Relaxed structures: Hf3ZrSe5Te3

In Hf3ZrSe5Te3, one Se atom in 10 (site 2 of 5) was replaced by P, Cl or I. All runs used one cell of 24 atoms, in which the atoms and the lattice relaxed.

P substituting for Se (site 2 of 5) in Hf3ZrSe5Te3 (Pm), 1 in 10, relaxed in PBE+D3(BJ) (VASP):
24
Lattice="-6.5344 -3.7745 -0.0024 6.5344 -3.7745 0.0024 0.005 3.7745 12.5199" pbc="T T T"
Se -1.102 -5.662 1.499
Se -1.117 -1.887 1.537
Te -4.35 -3.767 1.791
Te 2.184 -3.782 1.794
Se -2.176 -3.78 4.635
Se -5.445 -1.887 4.636
Se 1.095 -1.887 4.647
Se -2.176 0.006 4.635
Hf 0.001 -3.776 6.141
Hf -3.263 -1.887 6.14
Hf 0.001 0.002 6.141
Hf 3.274 -1.887 6.164
Te 2.172 -3.787 8.037
Te -1.085 -1.887 8.023
Te 5.462 -1.887 8.043
Te 2.172 0.012 8.037
Se 1.136 -1.887 10.913
Se -2.211 0.01 10.885
Se 4.323 -0.01 10.888
P 1.125 1.887 11.032
Hf -3.272 -1.887 12.406
Hf 3.307 -1.887 12.436
Zr 0.007 0.053 12.409
Zr 0.007 3.721 12.409

Cl substituting for Se (site 2 of 5) in Hf3ZrSe5Te3 (Pm), 1 in 10, spin-polarized, relaxed in PBE+D3(BJ) (VASP):
24
Lattice="-6.5043 -3.7709 -0.0152 6.5043 -3.7709 0.0152 0.0292 3.7709 12.6858" pbc="T T T"
Zr -0.05 -7.492 0.001
Zr -0.05 -3.821 0.001
Se -1.084 -1.885 1.544
Se -1.096 -5.656 1.603
Te -4.333 -3.778 1.795
Te 2.172 -3.764 1.81
Se -2.154 -3.774 4.668
Se -5.405 -1.885 4.654
Se 1.103 -1.885 4.678
Se -2.154 0.004 4.668
Hf 0.016 -3.769 6.188
Hf -3.231 -1.885 6.18
Hf 3.27 -1.885 6.21
Hf 0.016 -0.002 6.188
Te 2.181 -3.775 8.083
Te -1.068 -1.885 8.079
Te 5.441 -1.885 8.096
Te 2.181 0.004 8.083
Se 1.115 -1.885 11.088
Se -2.167 -0.013 11.055
Se 4.337 0.013 11.07
Cl 1.143 1.885 11.199
Hf -3.188 1.885 12.621
Hf -3.147 -1.885 12.652

I substituting for Se (site 2 of 5) in Hf3ZrSe5Te3 (Pm), 1 in 10, spin-polarized, relaxed in PBE+D3(BJ) (VASP):
24
Lattice="-6.5415 -3.79 -0.0149 6.5415 -3.79 0.0149 0.0286 3.79 12.8284" pbc="T T T"
Hf -3.16 -5.685 0.038
Zr -0.072 -7.505 0.077
Zr -0.072 -3.865 0.077
Se -1.094 -1.895 1.584
Se -1.104 -5.685 1.701
Te -4.36 -3.798 1.837
Te 2.182 -3.782 1.852
Se -2.153 -3.777 4.71
Se -5.43 -1.895 4.724
Se 1.096 -1.895 4.719
Se -2.153 -0.013 4.71
Hf 0.019 -3.789 6.242
Hf -3.244 -1.895 6.236
Hf 3.289 -1.895 6.203
Hf 0.019 -0.001 6.242
Te 2.212 -3.765 8.107
Te -1.073 -1.895 8.136
Te 5.447 -1.895 8.119
Te 2.212 -0.025 8.107
I 1.128 1.895 11.027
Se 1.12 -1.895 11.296
Se -2.181 -0.011 11.262
Se 4.361 0.011 11.277
Hf -3.213 1.895 12.815
